Relaxed structures: Si3N4

In Si3N4, one N atom in 16 (site 2 of 2) was replaced by C, O or S. All runs used one cell of 28 atoms, in which the atoms and the lattice relaxed.

C substituting for N (site 2 of 2) in Si3N4 (P63/m), 1 in 16, spin-polarized, relaxed in PBEsol (VASP):
28
Lattice="0 0 -5.8587 3.8055 -6.6093 0 -3.8528 -6.6366 0" pbc="T T T"
Si 0.19 -2.706 -5.16
N -1.081 -11.05 -5.122
N 2.399 -8.61 -5.139
N -1.418 -6.816 -5.136
Si 1.369 -5.463 -5.128
Si -1.627 -5.092 -5.132
N -0.024 -4.431 -5.149
Si -0.255 -10.548 -3.662
N 0.008 -8.832 -3.662
Si 1.598 -8.156 -3.662
Si -1.349 -7.76 -3.662
N 1.406 -6.417 -3.662
N -2.466 -4.652 -3.662
C 1.044 -2.192 -3.662
N -1.081 -11.05 -2.201
N 2.399 -8.61 -2.185
N -1.418 -6.816 -2.188
Si 1.369 -5.463 -2.195
Si -1.627 -5.092 -2.192
N -0.024 -4.431 -2.174
Si 0.19 -2.706 -2.163
Si -0.269 -10.547 -0.732
N -0.049 -8.826 -0.732
Si 1.553 -8.15 -0.732
Si -1.441 -7.784 -0.732
N 1.416 -6.415 -0.732
N -2.481 -4.646 -0.732
N 1.008 -2.178 -0.732

O substituting for N (site 2 of 2) in Si3N4 (P63/m), 1 in 16, spin-polarized, relaxed in PBEsol (VASP):
28
Lattice="0 0 -5.8478 3.8286 -6.6329 0 -3.8117 -6.6231 0" pbc="T T T"
Si 0.191 -2.712 -5.183
N -1.022 -11.061 -5.113
N 2.455 -8.604 -5.114
N -1.41 -6.83 -5.113
Si 1.388 -5.476 -5.116
Si -1.596 -5.095 -5.126
N 0.006 -4.426 -5.119
Si -0.196 -10.577 -3.655
N 0.016 -8.848 -3.655
Si 1.615 -8.164 -3.655
Si -1.322 -7.761 -3.655
N 1.409 -6.432 -3.655
N -2.433 -4.645 -3.655
O 1.037 -2.178 -3.655
N -1.022 -11.061 -2.197
N 2.455 -8.604 -2.196
N -1.41 -6.83 -2.196
Si 1.388 -5.476 -2.194
Si -1.596 -5.095 -2.183
N 0.006 -4.426 -2.191
Si 0.191 -2.712 -2.127
Si -0.212 -10.558 -0.731
N 0.015 -8.835 -0.731
Si 1.616 -8.161 -0.731
Si -1.358 -7.779 -0.731
N 1.426 -6.427 -0.731
N -2.448 -4.635 -0.731
N 1.049 -2.177 -0.731

S substituting for N (site 2 of 2) in Si3N4 (P63/m), 1 in 16, spin-polarized, relaxed in PBEsol (VASP):
28
Lattice="0 0 -5.8919 3.8774 -6.5957 0 -3.9802 -6.6552 0" pbc="T T T"
Si -0.004 -2.741 -5.459
N 2.308 -8.63 -5.173
N -1.333 -6.806 -5.179
Si 1.393 -5.463 -5.155
Si -1.644 -5.093 -5.16
N -1.123 -11.12 -5.149
N -0.021 -4.442 -5.131
Si -0.278 -10.624 -3.682
N -0.024 -8.891 -3.682
Si 1.569 -8.17 -3.682
Si -1.205 -7.668 -3.682
N 1.386 -6.427 -3.682
N -2.525 -4.701 -3.682
S 0.816 -1.799 -3.682
N -1.123 -11.12 -2.216
N 2.308 -8.63 -2.192
N -1.333 -6.806 -2.186
Si 1.393 -5.463 -2.21
Si -1.644 -5.093 -2.205
N -0.021 -4.442 -2.233
Si -0.004 -2.741 -1.906
Si -0.295 -10.615 -0.736
N -0.092 -8.885 -0.736
Si 1.487 -8.167 -0.736
Si -1.42 -7.786 -0.736
N 1.412 -6.415 -0.736
N -2.537 -4.698 -0.736
N 1.115 -2.078 -0.736
